Relaxed structures: Pb2TiSnO6

A uniaxial stress strained Pb2TiSnO6 along [001]. Positive strain is tensile. The atoms and the rest of the lattice relaxed, so that the only stress is the imposed one.

Pb2TiSnO6 (Fm-3m), +1% uniaxial strain along [001], relaxed in PBE (Quantum ESPRESSO):
{"group": "I4/mmm", "cell": {"a": 5.704, "c": 8.171}, "sites": [["O", "4e", 0, 0, 0.2558], ["O", "8h", 0.2437, 0.2437, 0.5], ["Pb", "4d", 0, 0.5, 0.25], ["Sn", "2a", 0, 0, 0], ["Ti", "2b", 0, 0, 0.5]]}

Pb2TiSnO6 (Fm-3m), +2% uniaxial strain along [001], relaxed in PBE (Quantum ESPRESSO):
{"group": "I4/mmm", "cell": {"a": 5.689, "c": 8.252}, "sites": [["O", "4e", 0, 0, 0.2554], ["O", "8h", 0.2435, 0.2435, 0.5], ["Pb", "4d", 0, 0.5, 0.25], ["Sn", "2a", 0, 0, 0], ["Ti", "2b", 0, 0, 0.5]]}

Pb2TiSnO6 (Fm-3m), +3% uniaxial strain along [001], relaxed in PBE (Quantum ESPRESSO):
{"group": "I4/mmm", "cell": {"a": 5.674, "c": 8.333}, "sites": [["O", "4e", 0, 0, 0.255], ["O", "8h", 0.2434, 0.2434, 0.5], ["Pb", "4d", 0, 0.5, 0.25], ["Sn", "2a", 0, 0, 0], ["Ti", "2b", 0, 0, 0.5]]}

Pb2TiSnO6 (Fm-3m), +3% uniaxial strain along [001], other dimensions held, relaxed in PBE (Quantum ESPRESSO):
{"group": "I4/mmm", "cell": {"a": 5.721, "c": 8.333}, "sites": [["O", "4e", 0, 0, 0.2552], ["O", "8h", 0.2434, 0.2434, 0.5], ["Pb", "4d", 0, 0.5, 0.25], ["Sn", "2a", 0, 0, 0], ["Ti", "2b", 0, 0, 0.5]]}
